Relaxed structures: MnFe7

In MnFe7, every Fe atom was replaced by Pd or Pt. Each began in the structure of MnFe7, and the atoms and the lattice relaxed within its symmetry.

MnPt7 (Fm-3m), spin-polarized, not the ground state, relaxed in PBEsol:
{"group": "Fm-3m", "cell": {"a": 7.804}, "sites": [["Mn", "4a", 0, 0, 0], ["Pt", "4b", 0, 0, 0.5], ["Pt", "24d", 0, 0.25, 0.25]]}

MnPt7 (Fm-3m), spin-polarized, not the ground state, relaxed in HSE06:
{"group": "Fm-3m", "cell": {"a": 7.855}, "sites": [["Mn", "4a", 0, 0, 0], ["Pt", "4b", 0, 0, 0.5], ["Pt", "24d", 0, 0.25, 0.25]]}

MnPd7 (Fm-3m), held on the lattice of MnFe7, spin-polarized, relaxed in r2SCAN (doubtful: two programs disagree under PBEsol):
{"group": "Fm-3m", "cell": {"a": 7.361}, "sites": [["Mn", "4a", 0, 0, 0], ["Pd", "4b", 0, 0, 0.5], ["Pd", "24d", 0, 0.25, 0.25]]}

MnPd7 (Fm-3m), held on the lattice of MnFe7, spin-polarized, relaxed in PBEsol (doubtful: two programs disagree under PBEsol):
{"group": "Fm-3m", "cell": {"a": 6.897}, "sites": [["Mn", "4a", 0, 0, 0], ["Pd", "4b", 0, 0, 0.5], ["Pd", "24d", 0, 0.25, 0.25]]}

MnPd7 (Fm-3m), held on the lattice of MnFe7, spin-polarized, relaxed in HSE06:
{"group": "Fm-3m", "cell": {"a": 7.504}, "sites": [["Mn", "4a", 0, 0, 0], ["Pd", "4b", 0, 0, 0.5], ["Pd", "24d", 0, 0.25, 0.25]]}
